Relaxed structures: LuAlCl6

In LuAlCl6, a fraction x of the Cl atoms was replaced by Br. Every composition used one cell of 8 atoms with 6 of these sites, and the atoms and the lattice relaxed.

LuAlBr2Cl4 (P1), relaxed in rVV10 (our DFT code):
8
Lattice="3.2 -5.5963 -0.0692 3.2723 5.638 0.0389 -2.2073 0.0441 5.9635" pbc="T T T"
Al 3.228 -1.869 -0.027
Cl 1.3 -1.849 1.328
Cl 0.902 1.99 1.39
Br 4.264 -0.158 1.544
Br 3.279 2.106 4.374
Cl 2.958 -1.771 4.597
Cl 0.059 -0.125 4.588
Lu -2.178 0.019 5.935

LuAlBr2Cl4 (P1), relaxed in r2SCAN+D3(BJ) (our DFT code):
8
Lattice="3.1765 -5.558 -0.0659 3.2449 5.5975 0.0384 -2.1869 0.0417 6.0316" pbc="T T T"
Al 3.201 -1.856 -0.027
Cl 1.295 -1.832 1.314
Cl 0.889 1.982 1.365
Br 4.234 -0.173 1.528
Br 3.276 2.086 4.467
Cl 2.929 -1.741 4.678
Cl 0.052 -0.142 4.676
Lu -2.16 0.016 6.01

LuAlBr4Cl2 (C2), relaxed in rVV10 (our DFT code):
{"group": "C2", "cell": {"a": 6.563, "b": 11.489, "c": 6.398, "beta": 108.74}, "sites": [["Al", "2a", 0, 0.3316, 0], ["Br", "4c", 0.2263, 0.1768, 0.2558], ["Br", "4c", 0.2313, 0.4857, 0.2544], ["Cl", "4c", 0.2314, 0.3358, 0.7829], ["Lu", "2a", 0, 0.9958, 0]]}

LuAlBr4Cl2 (C2), relaxed in r2SCAN+D3(BJ) (our DFT code):
{"group": "C2", "cell": {"a": 6.513, "b": 11.402, "c": 6.451, "beta": 108.41}, "sites": [["Al", "2a", 0, 0.3317, 0], ["Br", "4c", 0.2218, 0.177, 0.249], ["Br", "4c", 0.2307, 0.4842, 0.2485], ["Cl", "4c", 0.2315, 0.3368, 0.7877], ["Lu", "2a", 0, 0.9959, 0]]}

LuAlBr4Cl2 (C2), relaxed in r2SCAN+D3(BJ)-ATM+SOC (our DFT code):
{"group": "C2", "cell": {"a": 6.518, "b": 11.416, "c": 6.479, "beta": 108.23}, "sites": [["Al", "2a", 0, 0.3318, 0], ["Br", "4c", 0.2204, 0.1769, 0.2477], ["Br", "4c", 0.2304, 0.484, 0.2474], ["Cl", "4c", 0.2322, 0.3372, 0.7889], ["Lu", "2a", 0, 0.996, 0]]}

LuAlBr4Cl2 (C2), relaxed in optB88-vdW (CP2K):
{"group": "C2", "cell": {"a": 6.538, "b": 11.455, "c": 6.417, "beta": 108.61}, "sites": [["Al", "2a", 0, 0.3316, 0], ["Br", "4c", 0.2245, 0.1766, 0.2525], ["Br", "4c", 0.2312, 0.4854, 0.2518], ["Cl", "4c", 0.2324, 0.3364, 0.7845], ["Lu", "2a", 0, 0.9953, 0]]}

LuAlBr5Cl (P1), relaxed in rVV10 (our DFT code):
8
Lattice="3.27 -5.7442 -0.0167 3.3767 5.8058 0.0381 -2.2179 0.0088 6.1271" pbc="T T T"
Al 3.281 -1.909 0.016
Lu 3.373 5.779 0.062
Cl 1.336 -1.845 1.353
Br 4.327 -0.134 1.541
Br 0.969 2.042 1.576
Br 0.075 -0.129 4.607
Br 3.455 2.118 4.631
Br 3.152 -1.908 4.697

LuAlBr5Cl (P1), relaxed in r2SCAN+D3(BJ) (our DFT code):
8
Lattice="3.2499 -5.7053 -0.0117 3.3456 5.7607 0.0342 -2.2 0.0056 6.1888" pbc="T T T"
Al 3.258 -1.898 0.017
Lu 3.345 5.733 0.057
Cl 1.336 -1.821 1.338
Br 4.304 -0.158 1.52
Br 0.942 2.032 1.549
Br 0.069 -0.15 4.692
Br 3.442 2.097 4.723
Br 3.117 -1.883 4.775

LuAlBr6 (C2), relaxed in rVV10 (our DFT code):
{"group": "C2", "cell": {"a": 6.705, "b": 11.619, "c": 6.595, "beta": 109.53}, "sites": [["Al", "2a", 0, 0.3322, 0], ["Br", "4c", 0.2293, 0.3327, 0.762], ["Br", "4c", 0.2301, 0.1777, 0.2473], ["Br", "4c", 0.2355, 0.4854, 0.2439], ["Lu", "2a", 0, 0, 0]]}

LuAlBr6 (C2), relaxed in r2SCAN+D3(BJ) (our DFT code):
{"group": "C2", "cell": {"a": 6.658, "b": 11.535, "c": 6.648, "beta": 109.19}, "sites": [["Al", "2a", 0, 0.3321, 0], ["Br", "4c", 0.2249, 0.178, 0.2399], ["Br", "4c", 0.2289, 0.3345, 0.7668], ["Br", "4c", 0.2345, 0.4835, 0.2375], ["Lu", "2a", 0, 0.9996, 0]]}

LuAlBr6 (C2), relaxed in r2SCAN+D3(BJ)-ATM+SOC (our DFT code):
{"group": "C2", "cell": {"a": 6.667, "b": 11.55, "c": 6.679, "beta": 109.07}, "sites": [["Al", "2a", 0, 0.3321, 0], ["Br", "4c", 0.2237, 0.178, 0.2385], ["Br", "4c", 0.2291, 0.3349, 0.7676], ["Br", "4c", 0.2344, 0.4833, 0.2362], ["Lu", "2a", 0, 0.9995, 0]]}

LuAlBr6 (C2), relaxed in optB88-vdW (CP2K):
{"group": "C2", "cell": {"a": 6.706, "b": 11.575, "c": 6.618, "beta": 109.42}, "sites": [["Al", "2a", 0, 0.3323, 0], ["Br", "4c", 0.2274, 0.1774, 0.2429], ["Br", "4c", 0.2289, 0.3337, 0.7628], ["Br", "4c", 0.2354, 0.4856, 0.2404], ["Lu", "2a", 0, 0.998, 0]]}
